Relaxed structures: Hf2ZrIrAu2Al3

In Hf2ZrIrAu2Al3, one Zr atom in 4 was replaced by Na, Ti or Nb. All runs used one cell of 36 atoms, in which the atoms and the lattice relaxed.

Hf2ZrIrAu2Al3 (Amm2), relaxed in r2SCAN+D3(BJ)-ATM:
{"group": "Amm2", "cell": {"a": 4.104, "b": 11.645, "c": 6.681}, "sites": [["Al", "2b", 0.5, 0, 0.9618], ["Al", "4e", 0.5, 0.1196, 0.3237], ["Au", "4e", 0.5, 0.1686, 0.7039], ["Hf", "4d", 0, 0.2043, 0.9988], ["Ir", "2a", 0, 0, 0.1994], ["Zr", "2a", 0, 0, 0.6143]]}

Hf2ZrIrAu2Al3 (Amm2), relaxed in HSE06:
{"group": "Amm2", "cell": {"a": 4.114, "b": 11.672, "c": 6.7}, "sites": [["Al", "2b", 0.5, 0, 0.9618], ["Al", "4e", 0.5, 0.1196, 0.3238], ["Au", "4e", 0.5, 0.1682, 0.7036], ["Hf", "4d", 0, 0.2041, 0.9989], ["Ir", "2a", 0, 0, 0.2004], ["Zr", "2a", 0, 0, 0.6136]]}

Hf2ZrIrAu2Al3 (Amm2), relaxed in HISS:
{"group": "Amm2", "cell": {"a": 4.112, "b": 11.638, "c": 6.681}, "sites": [["Al", "2b", 0.5, 0, 0.9625], ["Al", "4e", 0.5, 0.1194, 0.3234], ["Au", "4e", 0.5, 0.1681, 0.7035], ["Hf", "4d", 0, 0.2045, 0.9985], ["Ir", "2a", 0, 0, 0.2005], ["Zr", "2a", 0, 0, 0.6146]]}

Na substituting for Zr in Hf2ZrIrAu2Al3 (Amm2), 1 in 4, relaxed in r2SCAN:
{"group": "Amm2", "cell": {"a": 11.625, "b": 8.238, "c": 13.479}, "sites": [["Al", "4d", 0, 0.248, 0.0174], ["Al", "4e", 0.5, 0.2497, 0.2704], ["Al", "8f", 0.1194, 0.249, 0.3373], ["Al", "8f", 0.3814, 0.2486, 0.0888], ["Au", "8f", 0.1692, 0.2471, 0.6462], ["Au", "8f", 0.3321, 0.2499, 0.3994], ["Hf", "4c", 0.2008, 0, 0.4974], ["Hf", "4c", 0.2027, 0, 0.9998], ["Hf", "4c", 0.2953, 0, 0.7539], ["Hf", "4c", 0.2964, 0, 0.2512], ["Ir", "2a", 0, 0, 0.4042], ["Ir", "2a", 0, 0, 0.8973], ["Ir", "2b", 0.5, 0, 0.1515], ["Ir", "2b", 0.5, 0, 0.652], ["Na", "2a", 0, 0, 0.1894], ["Zr", "2a", 0, 0, 0.6919], ["Zr", "2b", 0.5, 0, 0.4461], ["Zr", "2b", 0.5, 0, 0.944]]}

Na substituting for Zr in Hf2ZrIrAu2Al3 (Amm2), 1 in 4, relaxed in PBEsol:
{"group": "Amm2", "cell": {"a": 11.59, "b": 8.179, "c": 13.427}, "sites": [["Al", "4d", 0, 0.2474, 0.0185], ["Al", "4e", 0.5, 0.2499, 0.2708], ["Al", "8f", 0.1198, 0.2489, 0.337], ["Al", "8f", 0.3811, 0.2488, 0.0881], ["Au", "8f", 0.1695, 0.2472, 0.6464], ["Au", "8f", 0.3321, 0.2498, 0.3992], ["Hf", "4c", 0.201, 0, 0.498], ["Hf", "4c", 0.2031, 0, 0.9998], ["Hf", "4c", 0.2954, 0, 0.7536], ["Hf", "4c", 0.2966, 0, 0.2511], ["Ir", "2a", 0, 0, 0.4052], ["Ir", "2a", 0, 0, 0.8971], ["Ir", "2b", 0.5, 0, 0.1514], ["Ir", "2b", 0.5, 0, 0.6517], ["Na", "2a", 0, 0, 0.19], ["Zr", "2a", 0, 0, 0.6916], ["Zr", "2b", 0.5, 0, 0.4457], ["Zr", "2b", 0.5, 0, 0.9439]]}

Na substituting for Zr in Hf2ZrIrAu2Al3 (Amm2), 1 in 4, relaxed in HSE06:
{"group": "Amm2", "cell": {"a": 11.615, "b": 8.236, "c": 13.506}, "sites": [["Al", "4d", 0, 0.2486, 0.0167], ["Al", "4e", 0.5, 0.2496, 0.2705], ["Al", "8f", 0.1196, 0.2497, 0.3372], ["Al", "8f", 0.3813, 0.2482, 0.0889], ["Au", "8f", 0.1683, 0.2468, 0.6463], ["Au", "8f", 0.3326, 0.2498, 0.3998], ["Hf", "4c", 0.2001, 0, 0.497], ["Hf", "4c", 0.2028, 0, 0.9995], ["Hf", "4c", 0.2955, 0, 0.7544], ["Hf", "4c", 0.297, 0, 0.2516], ["Ir", "2a", 0, 0, 0.4029], ["Ir", "2a", 0, 0, 0.8968], ["Ir", "2b", 0.5, 0, 0.151], ["Ir", "2b", 0.5, 0, 0.6516], ["Na", "2a", 0, 0, 0.1892], ["Zr", "2a", 0, 0, 0.6927], ["Zr", "2b", 0.5, 0, 0.4467], ["Zr", "2b", 0.5, 0, 0.9443]]}

Na substituting for Zr in Hf2ZrIrAu2Al3 (Amm2), 1 in 4, relaxed in HISS:
{"group": "Amm2", "cell": {"a": 11.575, "b": 8.234, "c": 13.475}, "sites": [["Al", "4d", 0, 0.249, 0.016], ["Al", "4e", 0.5, 0.2496, 0.2703], ["Al", "8f", 0.1194, 0.25, 0.8374], ["Al", "8f", 0.3814, 0.248, 0.0892], ["Au", "8f", 0.1679, 0.2467, 0.6463], ["Au", "8f", 0.3327, 0.2498, 0.3999], ["Hf", "4c", 0.2004, 0, 0.4968], ["Hf", "4c", 0.2032, 0, 0.9996], ["Hf", "4c", 0.295, 0, 0.7549], ["Hf", "4c", 0.2968, 0, 0.2518], ["Ir", "2a", 0, 0, 0.4021], ["Ir", "2a", 0, 0, 0.8968], ["Ir", "2b", 0.5, 0, 0.1509], ["Ir", "2b", 0.5, 0, 0.6518], ["Na", "2a", 0, 0, 0.1886], ["Zr", "2a", 0, 0, 0.6924], ["Zr", "2b", 0.5, 0, 0.4464], ["Zr", "2b", 0.5, 0, 0.9439]]}

Ti substituting for Zr in Hf2ZrIrAu2Al3 (Amm2), 1 in 4, relaxed in r2SCAN:
{"group": "Amm2", "cell": {"a": 11.623, "b": 8.209, "c": 13.39}, "sites": [["Al", "4d", 0, 0.2478, 0.0187], ["Al", "4e", 0.5, 0.2497, 0.7694], ["Al", "8f", 0.1193, 0.249, 0.3371], ["Al", "8f", 0.3795, 0.2497, 0.0887], ["Au", "8f", 0.1657, 0.2462, 0.1482], ["Au", "8f", 0.3311, 0.2498, 0.8985], ["Hf", "4c", 0.2024, 0, 0.0005], ["Hf", "4c", 0.2027, 0, 0.5008], ["Hf", "4c", 0.2943, 0, 0.2508], ["Hf", "4c", 0.2944, 0, 0.7507], ["Ir", "2a", 0, 0, 0.3962], ["Ir", "2a", 0, 0, 0.8976], ["Ir", "2b", 0.5, 0, 0.151], ["Ir", "2b", 0.5, 0, 0.6503], ["Ti", "2a", 0, 0, 0.1985], ["Zr", "2a", 0, 0, 0.6913], ["Zr", "2b", 0.5, 0, 0.4434], ["Zr", "2b", 0.5, 0, 0.9435]]}

Ti substituting for Zr in Hf2ZrIrAu2Al3 (Amm2), 1 in 4, relaxed in PBEsol:
{"group": "Amm2", "cell": {"a": 11.582, "b": 8.154, "c": 13.34}, "sites": [["Al", "4d", 0, 0.2477, 0.0193], ["Al", "4e", 0.5, 0.2497, 0.7701], ["Al", "8f", 0.1196, 0.2489, 0.3367], ["Al", "8f", 0.3792, 0.2497, 0.0883], ["Au", "8f", 0.1658, 0.2463, 0.1482], ["Au", "8f", 0.3311, 0.2498, 0.8984], ["Hf", "4c", 0.2025, 0, 0.0005], ["Hf", "4c", 0.2028, 0, 0.5009], ["Hf", "4c", 0.2944, 0, 0.2509], ["Hf", "4c", 0.2946, 0, 0.7507], ["Ir", "2a", 0, 0, 0.3966], ["Ir", "2a", 0, 0, 0.8976], ["Ir", "2b", 0.5, 0, 0.1509], ["Ir", "2b", 0.5, 0, 0.6503], ["Ti", "2a", 0, 0, 0.1983], ["Zr", "2a", 0, 0, 0.6914], ["Zr", "2b", 0.5, 0, 0.4435], ["Zr", "2b", 0.5, 0, 0.9436]]}

Ti substituting for Zr in Hf2ZrIrAu2Al3 (Amm2), 1 in 4, relaxed in HSE06:
{"group": "Amm2", "cell": {"a": 11.616, "b": 8.21, "c": 13.394}, "sites": [["Al", "4d", 0, 0.2478, 0.0185], ["Al", "4e", 0.5, 0.2496, 0.7694], ["Al", "8f", 0.1193, 0.2492, 0.3372], ["Al", "8f", 0.3795, 0.2497, 0.0886], ["Au", "8f", 0.1651, 0.2461, 0.1484], ["Au", "8f", 0.3315, 0.2498, 0.8986], ["Hf", "4c", 0.2026, 0, 0.5009], ["Hf", "4c", 0.2026, 0, 0.0005], ["Hf", "4c", 0.2943, 0, 0.7509], ["Hf", "4c", 0.2943, 0, 0.2508], ["Ir", "2a", 0, 0, 0.3953], ["Ir", "2a", 0, 0, 0.8969], ["Ir", "2b", 0.5, 0, 0.1505], ["Ir", "2b", 0.5, 0, 0.6498], ["Ti", "2a", 0, 0, 0.1989], ["Zr", "2a", 0, 0, 0.6914], ["Zr", "2b", 0.5, 0, 0.4435], ["Zr", "2b", 0.5, 0, 0.9435]]}

Ti substituting for Zr in Hf2ZrIrAu2Al3 (Amm2), 1 in 4, relaxed in HISS:
{"group": "Amm2", "cell": {"a": 11.579, "b": 8.204, "c": 13.36}, "sites": [["Al", "4d", 0, 0.2477, 0.0181], ["Al", "4e", 0.5, 0.2496, 0.7691], ["Al", "8f", 0.1191, 0.2491, 0.3374], ["Al", "8f", 0.3797, 0.2497, 0.0889], ["Au", "8f", 0.1648, 0.2459, 0.1484], ["Au", "8f", 0.3316, 0.2498, 0.8987], ["Hf", "4c", 0.2028, 0, 0.5011], ["Hf", "4c", 0.2031, 0, 0.0006], ["Hf", "4c", 0.2936, 0, 0.7512], ["Hf", "4c", 0.294, 0, 0.2511], ["Ir", "2a", 0, 0, 0.3954], ["Ir", "2a", 0, 0, 0.8967], ["Ir", "2b", 0.5, 0, 0.1505], ["Ir", "2b", 0.5, 0, 0.6498], ["Ti", "2a", 0, 0, 0.1982], ["Zr", "2a", 0, 0, 0.691], ["Zr", "2b", 0.5, 0, 0.4432], ["Zr", "2b", 0.5, 0, 0.943]]}

Nb substituting for Zr in Hf2ZrIrAu2Al3 (Amm2), 1 in 4, relaxed in r2SCAN:
{"group": "Amm2", "cell": {"a": 11.647, "b": 8.215, "c": 13.368}, "sites": [["Al", "4d", 0, 0.2476, 0.0194], ["Al", "4e", 0.5, 0.2492, 0.7694], ["Al", "8f", 0.1192, 0.2497, 0.3368], ["Al", "8f", 0.3797, 0.2499, 0.0884], ["Au", "8f", 0.1669, 0.248, 0.148], ["Au", "8f", 0.3307, 0.25, 0.3982], ["Hf", "4c", 0.2027, 0, 0.0009], ["Hf", "4c", 0.2027, 0, 0.5008], ["Hf", "4c", 0.2955, 0, 0.7503], ["Hf", "4c", 0.2961, 0, 0.2512], ["Ir", "2a", 0, 0, 0.3969], ["Ir", "2a", 0, 0, 0.8991], ["Ir", "2b", 0.5, 0, 0.151], ["Ir", "2b", 0.5, 0, 0.65], ["Nb", "2a", 0, 0, 0.1969], ["Zr", "2a", 0, 0, 0.6925], ["Zr", "2b", 0.5, 0, 0.4436], ["Zr", "2b", 0.5, 0, 0.9435]]}

Nb substituting for Zr in Hf2ZrIrAu2Al3 (Amm2), 1 in 4, relaxed in PBEsol:
{"group": "Amm2", "cell": {"a": 11.606, "b": 8.16, "c": 13.317}, "sites": [["Al", "4d", 0, 0.2475, 0.0201], ["Al", "4e", 0.5, 0.2493, 0.77], ["Al", "8f", 0.1195, 0.2496, 0.3364], ["Al", "8f", 0.3793, 0.2499, 0.0881], ["Au", "8f", 0.167, 0.248, 0.148], ["Au", "8f", 0.3308, 0.25, 0.3981], ["Hf", "4c", 0.2027, 0, 0.001], ["Hf", "4c", 0.2028, 0, 0.501], ["Hf", "4c", 0.2956, 0, 0.7503], ["Hf", "4c", 0.296, 0, 0.2512], ["Ir", "2a", 0, 0, 0.3972], ["Ir", "2a", 0, 0, 0.8989], ["Ir", "2b", 0.5, 0, 0.1509], ["Ir", "2b", 0.5, 0, 0.65], ["Nb", "2a", 0, 0, 0.1969], ["Zr", "2a", 0, 0, 0.6925], ["Zr", "2b", 0.5, 0, 0.4436], ["Zr", "2b", 0.5, 0, 0.9437]]}

Nb substituting for Zr in Hf2ZrIrAu2Al3 (Amm2), 1 in 4, relaxed in r2SCAN+D3(BJ)-ATM:
{"group": "Amm2", "cell": {"a": 11.615, "b": 8.197, "c": 13.332}, "sites": [["Al", "4d", 0, 0.2476, 0.0194], ["Al", "4e", 0.5, 0.2493, 0.7694], ["Al", "8f", 0.1192, 0.2496, 0.3368], ["Al", "8f", 0.3796, 0.2499, 0.0885], ["Au", "8f", 0.1669, 0.248, 0.148], ["Au", "8f", 0.3307, 0.25, 0.3982], ["Hf", "4c", 0.2031, 0, 0.001], ["Hf", "4c", 0.2031, 0, 0.5009], ["Hf", "4c", 0.2952, 0, 0.7504], ["Hf", "4c", 0.2957, 0, 0.2513], ["Ir", "2a", 0, 0, 0.3969], ["Ir", "2a", 0, 0, 0.899], ["Ir", "2b", 0.5, 0, 0.151], ["Ir", "2b", 0.5, 0, 0.65], ["Nb", "2a", 0, 0, 0.1965], ["Zr", "2a", 0, 0, 0.6922], ["Zr", "2b", 0.5, 0, 0.4434], ["Zr", "2b", 0.5, 0, 0.9433]]}

Nb substituting for Zr in Hf2ZrIrAu2Al3 (Amm2), 1 in 4, relaxed in HSE06:
{"group": "Amm2", "cell": {"a": 11.638, "b": 8.216, "c": 13.372}, "sites": [["Al", "4d", 0, 0.2477, 0.0192], ["Al", "4e", 0.5, 0.2491, 0.7695], ["Al", "8f", 0.1193, 0.25, 0.8368], ["Al", "8f", 0.3796, 0.25, 0.0885], ["Au", "8f", 0.1661, 0.2477, 0.1482], ["Au", "8f", 0.3311, 0.25, 0.3984], ["Hf", "4c", 0.2028, 0, 0.5007], ["Hf", "4c", 0.203, 0, 0.0009], ["Hf", "4c", 0.2953, 0, 0.7503], ["Hf", "4c", 0.2962, 0, 0.2513], ["Ir", "2a", 0, 0, 0.3954], ["Ir", "2a", 0, 0, 0.8985], ["Ir", "2b", 0.5, 0, 0.1505], ["Ir", "2b", 0.5, 0, 0.6495], ["Nb", "2a", 0, 0, 0.1974], ["Zr", "2a", 0, 0, 0.6926], ["Zr", "2b", 0.5, 0, 0.4439], ["Zr", "2b", 0.5, 0, 0.9437]]}

Nb substituting for Zr in Hf2ZrIrAu2Al3 (Amm2), 1 in 4, relaxed in HISS:
{"group": "Amm2", "cell": {"a": 11.603, "b": 8.21, "c": 13.335}, "sites": [["Al", "4d", 0, 0.2478, 0.0188], ["Al", "4e", 0.5, 0.2491, 0.7692], ["Al", "8f", 0.1192, 0.2498, 0.8372], ["Al", "8f", 0.3798, 0.25, 0.0887], ["Au", "8f", 0.1658, 0.2474, 0.1483], ["Au", "8f", 0.3312, 0.2499, 0.3985], ["Hf", "4c", 0.2032, 0, 0.5008], ["Hf", "4c", 0.2036, 0, 0.001], ["Hf", "4c", 0.2947, 0, 0.7506], ["Hf", "4c", 0.2959, 0, 0.2515], ["Ir", "2a", 0, 0, 0.3947], ["Ir", "2a", 0, 0, 0.8983], ["Ir", "2b", 0.5, 0, 0.1505], ["Ir", "2b", 0.5, 0, 0.6495], ["Nb", "2a", 0, 0, 0.1969], ["Zr", "2a", 0, 0, 0.692], ["Zr", "2b", 0.5, 0, 0.4433], ["Zr", "2b", 0.5, 0, 0.9431]]}
